Relaxed structures: CoNiSi4

In CoNiSi4, every Co atom was replaced by Ti or Ru. Each began in the structure of CoNiSi4, and the atoms and the lattice relaxed within its symmetry.

CoNiSi4 (P4/mmm), relaxed in PBEsol (VASP):
{"group": "P4/mmm", "cell": {"a": 3.768, "c": 5.341}, "sites": [["Co", "1d", 0.5, 0.5, 0.5], ["Ni", "1a", 0, 0, 0], ["Si", "4i", 0, 0.5, 0.2541]]}

CoNiSi4 (P4/mmm), relaxed in LDA (Quantum ESPRESSO):
{"group": "P4/mmm", "cell": {"a": 3.74, "c": 5.303}, "sites": [["Co", "1d", 0.5, 0.5, 0.5], ["Ni", "1a", 0, 0, 0], ["Si", "4i", 0, 0.5, 0.2543]]}

TiNiSi4 (P4/mmm), relaxed in LDA (Quantum ESPRESSO):
{"group": "P4/mmm", "cell": {"a": 3.522, "c": 6.828}, "sites": [["Ni", "1a", 0, 0, 0], ["Si", "4i", 0, 0.5, 0.2219], ["Ti", "1d", 0.5, 0.5, 0.5]]}

RuNiSi4 (P4/mmm), relaxed in LDA (Quantum ESPRESSO):
{"group": "P4/mmm", "cell": {"a": 3.816, "c": 5.61}, "sites": [["Ni", "1a", 0, 0, 0], ["Ru", "1d", 0.5, 0.5, 0.5], ["Si", "4i", 0, 0.5, 0.2363]]}

TiNiSi4 (P4/mmm), held on the lattice of CoNiSi4, relaxed in PBEsol (VASP):
{"group": "P4/mmm", "cell": {"a": 3.768, "c": 5.341}, "sites": [["Ni", "1a", 0, 0, 0], ["Si", "4i", 0, 0.5, 0.2228], ["Ti", "1d", 0.5, 0.5, 0.5]]}

TiNiSi4 (P4/mmm), held on the lattice of CoNiSi4, relaxed in LDA (Quantum ESPRESSO):
{"group": "P4/mmm", "cell": {"a": 3.74, "c": 5.303}, "sites": [["Ni", "1a", 0, 0, 0], ["Si", "4i", 0, 0.5, 0.223], ["Ti", "1d", 0.5, 0.5, 0.5]]}
